Relaxed structures: SnGeSi

In SnGeSi, every Ge atom was replaced by C or Pb. Each began in the structure of SnGeSi, and the atoms and the lattice relaxed within its symmetry.

SnPbSi (C2/m), held on the lattice of SnGeSi, relaxed in PBEsol (VASP):
{"group": "C2/m", "cell": {"a": 13.713, "b": 4.134, "c": 5.898, "beta": 115.01}, "sites": [["Pb", "4i", 0.1506, 0, 0.8962], ["Si", "4i", 0.1943, 0, 0.4402], ["Sn", "4i", 0.0421, 0.5, 0.2914]]}
